Relaxed structures: SiC

Biaxial strain was applied to SiC in the (001) plane. Positive strain is tensile. Indices refer to the conventional cell of the ordered crystal (Amm2). The atoms and the rest of the lattice relaxed, so that the only stress is the imposed one.

SiC (Amm2), relaxed in PBEsol (VASP):
{"group": "Amm2", "cell": {"a": 3.087, "b": 6.287, "c": 8.968}, "sites": [["C", "2a", 0, 0, 0.1236], ["C", "2b", 0.5, 0, 0.4809], ["C", "4e", 0.5, 0.2215, 0.3846], ["Si", "2a", 0, 0, 0.6023], ["Si", "2b", 0.5, 0, 0.0018], ["Si", "4d", 0, 0.2255, 0.2611]]}

SiC (Amm2), +1% biaxial strain in the (001) plane, relaxed in PBEsol (VASP):
{"group": "Amm2", "cell": {"a": 3.118, "b": 6.349, "c": 8.911}, "sites": [["C", "2a", 0, 0, 0.1232], ["C", "2b", 0.5, 0, 0.4815], ["C", "4e", 0.5, 0.2205, 0.3843], ["Si", "2a", 0, 0, 0.603], ["Si", "2b", 0.5, 0, 0.0016], ["Si", "4d", 0, 0.2248, 0.261]]}

SiC (Amm2), +2% biaxial strain in the (001) plane, relaxed in PBEsol (VASP):
{"group": "Amm2", "cell": {"a": 3.149, "b": 6.412, "c": 8.853}, "sites": [["C", "2a", 0, 0, 0.1229], ["C", "2b", 0.5, 0, 0.4821], ["C", "4e", 0.5, 0.2195, 0.384], ["Si", "2a", 0, 0, 0.6037], ["Si", "2b", 0.5, 0, 0.0014], ["Si", "4d", 0, 0.2241, 0.261]]}

SiC (Amm2), +3% biaxial strain in the (001) plane, relaxed in PBEsol (VASP):
{"group": "Amm2", "cell": {"a": 3.18, "b": 6.475, "c": 8.796}, "sites": [["C", "2a", 0, 0, 0.1224], ["C", "2b", 0.5, 0, 0.4828], ["C", "4e", 0.5, 0.2183, 0.3837], ["Si", "2a", 0, 0, 0.6045], ["Si", "2b", 0.5, 0, 0.0012], ["Si", "4d", 0, 0.2233, 0.2609]]}

SiC (Amm2), +3% biaxial strain in the (001) plane, other dimensions held, relaxed in PBEsol (VASP):
{"group": "Amm2", "cell": {"a": 3.18, "b": 6.475, "c": 8.968}, "sites": [["C", "2a", 0, 0, 0.1234], ["C", "2b", 0.5, 0, 0.4819], ["C", "4e", 0.5, 0.2185, 0.3836], ["Si", "2a", 0, 0, 0.6034], ["Si", "2b", 0.5, 0, 0.0025], ["Si", "4d", 0, 0.2239, 0.2608]]}
